Relaxed structures: Hg4ZnSe2Te3

One point defect at a time was put into Hg4ZnSe2Te3: Te vacancy (site 1 of 3); Se interstitial. The perfect cell has 30 atoms. Its lattice was held, and the atoms relaxed.

Hg4ZnSe2Te3 (Imm2), relaxed in PBEsol:
{"group": "Imm2", "cell": {"a": 4.432, "b": 4.455, "c": 31.156}, "sites": [["Hg", "2a", 0, 0, 0.3899], ["Hg", "2a", 0, 0, 0.6079], ["Hg", "2a", 0, 0, 0.7946], ["Hg", "2a", 0, 0, 0.9988], ["Se", "2b", 0, 0.5, 0.3424], ["Se", "2b", 0, 0.5, 0.7471], ["Te", "2b", 0, 0.5, 0.1628], ["Te", "2b", 0, 0.5, 0.5536], ["Te", "2b", 0, 0.5, 0.9446], ["Zn", "2a", 0, 0, 0.2084]]}

A neutral Te vacancy (site 1 of 3) in Hg4ZnSe2Te3 (Imm2), 30-atom cell, relaxed in PBEsol:
29
Lattice="4.4321 4.4547 0 8.8642 -4.4547 0 -2.216 -2.2274 -15.578" pbc="T T T"
Hg 6.667 -6.59 -15.503
Hg 2.197 -2.32 -15.503
Hg 6.648 -2.227 -15.548
Te 8.87 -2.413 -13.837
Te 0 -2.227 -13.775
Te 4.426 -2.042 -13.837
Hg 4.432 -4.455 -12.493
Hg 0.849 -0.118 -11.914
Hg 3.583 0.118 -11.914
Te 6.896 -4.422 -10.811
Te 6.401 -0.033 -10.811
Zn 6.648 -2.227 -9.394
Zn 2.182 -2.721 -8.96
Zn 11.114 -1.734 -8.96
Se 4.399 -2.243 -8.033
Se 8.897 -2.212 -8.033
Se 4.432 2.227 -7.893
Hg 8.945 -4.371 -6.4
Hg 4.352 -0.084 -6.4
Hg 8.864 0 -6.445
Se 6.632 -0.012 -4.983
Se 11.096 0.012 -4.983
Se 2.216 0 -4.856
Hg 6.648 -2.227 -3.433
Hg 11.137 -2.155 -3.367
Hg 6.591 2.155 -3.367
Te 4.436 -2.243 -1.727
Te 8.861 -2.212 -1.727
Te 4.432 2.227 -1.62

A neutral Se interstitial in Hg4ZnSe2Te3 (Imm2), 30-atom cell, relaxed in PBEsol:
31
Lattice="4.4321 4.4547 0 8.8642 -4.4547 0 -2.216 -2.2274 -15.578" pbc="T T T"
Te -0.023 -2.165 -13.981
Te 4.428 -2.254 -13.922
Te 8.845 -2.242 -13.925
Hg 4.592 0.067 -12.387
Hg 4.553 -4.477 -12.238
Hg 0.071 -0.004 -12.217
Te 2.358 0.006 -10.66
Te 6.702 -0.081 -10.591
Te 6.701 -4.585 -10.514
Zn 2.517 -2.323 -9.233
Zn 6.579 -2.323 -9.191
Zn 10.72 -2.388 -9.124
Se 0.52 -1.257 -8.472
Se 4.527 -2.33 -7.892
Se 8.618 -2.135 -7.879
Se 3.32 1.982 -7.183
Hg 4.414 -0.241 -6.338
Hg 8.957 -0.022 -6.307
Hg 9.177 -4.115 -6.22
Se 6.656 -0.057 -4.935
Se 11.19 -0.001 -4.928
Se 2.279 -0.096 -4.629
Hg 6.607 -2.294 -3.442
Hg 11.093 -2.166 -3.39
Hg 6.564 2.006 -3.316
Te 8.836 -2.189 -1.753
Te 4.422 -2.237 -1.728
Te 4.394 2.235 -1.648
Hg 8.816 -4.387 -0.061
Hg 4.431 -0.029 -0.04
Hg 8.851 0.006 -0.038
